Relaxed structures: NiCu5

Films of NiCu5 with (010) faces were cut to different thicknesses. Each has the bulk's composition, and bare surfaces. Indices refer to the conventional cell of the ordered crystal (Amm2). On the hexagonal axes of the simpler crystal in which Ni and Cu aren't told apart, (010) is of the type {11-20}. The in-plane lattice was held at the bulk's, and all atoms relaxed.

The (010) surface of NiCu5 (Amm2), 3.8 Å film, spin-polarized, relaxed in r2SCAN:
18
Lattice="4.1248 0 0 0 12.9927 0 0 0 15.5082" pbc="T T F"
Cu 0 2.143 6.546
Cu 2.062 3.59 6.543
Cu 0 10.884 6.548
Cu 2.062 12.304 6.546
Ni 0 6.535 6.632
Cu 2.062 7.921 6.553
Ni 0 0.009 7.754
Cu 2.062 1.43 7.754
Cu 0 4.333 7.754
Cu 2.062 5.742 7.754
Cu 0 8.716 7.754
Cu 2.062 10.116 7.754
Ni 0 6.535 8.876
Cu 0 2.143 8.962
Cu 2.062 3.59 8.965
Cu 2.062 7.921 8.955
Cu 0 10.884 8.96
Cu 2.062 12.304 8.962

The (010) surface of NiCu5 (Amm2), 3.8 Å film, spin-polarized, relaxed in PBEsol:
18
Lattice="4.1116 0 0 0 12.9513 0 0 0 15.5082" pbc="T T F"
Cu 0 2.139 6.55
Cu 2.056 3.578 6.546
Cu 0 10.847 6.55
Cu 2.056 12.263 6.549
Ni 0 6.518 6.635
Cu 2.056 7.894 6.557
Ni 0 0.01 7.754
Cu 2.056 1.424 7.754
Cu 0 4.325 7.754
Cu 2.056 5.722 7.754
Cu 0 8.687 7.754
Cu 2.056 10.082 7.754
Ni 0 6.518 8.873
Cu 0 2.139 8.958
Cu 2.056 3.578 8.962
Cu 2.056 7.894 8.951
Cu 0 10.847 8.959
Cu 2.056 12.263 8.96

The (010) surface of NiCu5 (Amm2), 5.0 Å film, relaxed in r2SCAN:
24
Lattice="4.1248 0 0 0 12.9927 0 0 0 16.7623" pbc="T T F"
Cu 2.062 7.927 6.533
Cu 0 2.087 6.627
Cu 2.062 3.521 6.596
Ni 0 6.564 6.595
Cu 0 10.942 6.605
Cu 2.062 12.343 6.617
Cu 0 4.338 7.644
Cu 2.062 5.749 7.628
Cu 0 8.714 7.659
Cu 2.062 10.139 7.677
Cu 2.062 1.427 7.789
Ni 0 12.978 7.845
Ni 0 6.482 8.918
Cu 2.062 7.923 8.973
Cu 0 2.218 9.103
Cu 2.062 3.643 9.085
Cu 0 10.834 9.118
Cu 2.062 12.246 9.134
Cu 2.062 5.846 10.146
Cu 0 8.584 10.135
Ni 0 0.067 10.167
Cu 2.062 1.43 10.229
Cu 0 4.446 10.157
Cu 2.062 10.018 10.167

The (010) surface of NiCu5 (Amm2), 5.0 Å film, relaxed in PBEsol:
24
Lattice="4.1116 0 0 0 12.9513 0 0 0 16.7623" pbc="T T F"
Cu 2.056 7.9 6.538
Cu 0 2.089 6.627
Cu 2.056 3.519 6.599
Ni 0 6.539 6.602
Cu 0 10.898 6.604
Cu 2.056 12.299 6.616
Cu 2.056 5.734 7.641
Cu 0 4.326 7.655
Cu 0 8.682 7.666
Cu 2.056 10.103 7.68
Cu 2.056 1.424 7.786
Ni 0 12.939 7.832
Ni 0 6.464 8.93
Cu 2.056 7.9 8.976
Cu 0 2.206 9.097
Cu 2.056 3.627 9.082
Cu 0 10.801 9.107
Cu 2.056 12.21 9.122
Cu 2.056 5.824 10.146
Cu 0 8.565 10.136
Ni 0 0.063 10.161
Cu 2.056 1.425 10.224
Cu 0 4.422 10.158
Cu 2.056 9.994 10.163

The (010) surface of NiCu5 (Amm2), 6.3 Å film, relaxed in r2SCAN:
30
Lattice="4.1248 0 0 0 12.9927 0 0 0 18.0164" pbc="T T F"
Cu 0 2.149 6.566
Cu 2.062 3.57 6.564
Cu 2.062 7.912 6.575
Cu 0 10.897 6.556
Cu 2.062 12.295 6.553
Ni 0 6.561 6.687
Ni 0 0.002 7.747
Cu 2.062 1.43 7.708
Cu 0 4.344 7.702
Cu 2.062 5.754 7.722
Cu 0 8.71 7.725
Cu 2.062 10.12 7.699
Cu 0 2.138 9.008
Cu 2.062 3.617 9.008
Ni 0 6.482 9.008
Cu 2.062 7.952 9.008
Cu 0 10.85 9.008
Cu 2.062 12.312 9.008
Ni 0 0.002 10.269
Cu 2.062 1.43 10.308
Cu 0 4.344 10.315
Cu 2.062 5.754 10.294
Cu 0 8.71 10.292
Cu 2.062 10.12 10.318
Ni 0 6.561 11.329
Cu 2.062 7.912 11.442
Cu 0 2.149 11.451
Cu 2.062 3.57 11.453
Cu 0 10.897 11.46
Cu 2.062 12.295 11.464

The (010) surface of NiCu5 (Amm2), 6.3 Å film, relaxed in PBEsol:
30
Lattice="4.1116 0 0 0 12.9513 0 0 0 18.0164" pbc="T T F"
Cu 0 2.143 6.572
Cu 2.056 3.562 6.569
Cu 2.056 7.888 6.578
Cu 0 10.858 6.563
Cu 2.056 12.255 6.56
Ni 0 6.539 6.686
Cu 2.056 1.427 7.715
Cu 0 4.331 7.708
Cu 2.056 5.739 7.727
Cu 0 8.678 7.731
Cu 2.056 10.087 7.706
Ni 0 0.002 7.751
Cu 0 2.133 9.008
Cu 2.056 3.606 9.008
Ni 0 6.458 9.008
Cu 2.056 7.926 9.008
Cu 0 10.814 9.008
Cu 2.056 12.272 9.008
Ni 0 0.002 10.265
Cu 2.056 1.427 10.302
Cu 0 4.331 10.308
Cu 2.056 5.739 10.289
Cu 0 8.678 10.285
Cu 2.056 10.087 10.31
Ni 0 6.539 11.33
Cu 0 2.143 11.445
Cu 2.056 3.562 11.447
Cu 2.056 7.888 11.438
Cu 0 10.858 11.453
Cu 2.056 12.255 11.456

The (010) surface of NiCu5 (Amm2), 7.5 Å film, relaxed in r2SCAN:
36
Lattice="4.1248 0 0 0 12.9927 0 0 0 19.2705" pbc="T T F"
Cu 0 2.126 6.587
Cu 2.062 3.554 6.564
Ni 0 6.56 6.647
Cu 2.062 7.912 6.563
Cu 0 10.922 6.573
Cu 2.062 12.31 6.58
Cu 2.062 1.428 7.728
Cu 0 4.343 7.678
Cu 2.062 5.75 7.688
Cu 0 8.712 7.698
Cu 2.062 10.127 7.693
Ni 0 0.004 7.804
Cu 0 2.144 9.041
Cu 2.062 3.62 9.018
Ni 0 6.487 8.972
Cu 2.062 7.951 8.994
Cu 0 10.845 9.036
Cu 2.062 12.306 9.049
Cu 0 4.348 10.234
Cu 2.062 5.81 10.221
Cu 0 8.641 10.23
Cu 2.062 1.454 10.277
Cu 2.062 10.116 10.253
Ni 0 12.983 10.298
Ni 0 6.5 11.466
Cu 2.062 7.924 11.542
Cu 0 2.216 11.572
Cu 2.062 3.63 11.578
Cu 0 10.84 11.592
Cu 2.062 12.246 11.583
Ni 0 0.063 12.624
Cu 2.062 1.416 12.708
Cu 0 4.426 12.698
Cu 2.062 5.813 12.691
Cu 0 8.623 12.684
Cu 2.062 10.051 12.707

The (010) surface of NiCu5 (Amm2), 7.5 Å film, relaxed in PBEsol:
36
Lattice="4.1116 0 0 0 12.9513 0 0 0 19.2705" pbc="T T F"
Cu 0 2.123 6.595
Cu 2.056 3.548 6.574
Cu 2.056 7.888 6.569
Cu 0 10.882 6.58
Cu 2.056 12.27 6.587
Ni 0 6.536 6.653
Cu 2.056 1.425 7.736
Cu 0 4.33 7.69
Cu 2.056 5.734 7.699
Cu 0 8.681 7.706
Cu 2.056 10.093 7.699
Ni 0 0.005 7.806
Cu 0 2.139 9.042
Cu 2.056 3.608 9.021
Ni 0 6.465 8.979
Cu 2.056 7.926 8.997
Cu 0 10.809 9.036
Cu 2.056 12.266 9.049
Cu 0 4.334 10.235
Cu 2.056 5.79 10.222
Cu 0 8.615 10.229
Cu 2.056 10.084 10.249
Cu 2.056 1.45 10.274
Ni 0 12.941 10.292
Ni 0 6.48 11.465
Cu 2.056 7.901 11.535
Cu 0 2.206 11.564
Cu 2.056 3.617 11.571
Cu 0 10.805 11.581
Cu 2.056 12.21 11.572
Ni 0 0.06 12.618
Cu 2.056 1.412 12.702
Cu 0 4.407 12.69
Cu 2.056 5.794 12.683
Cu 0 8.599 12.676
Cu 2.056 10.023 12.697
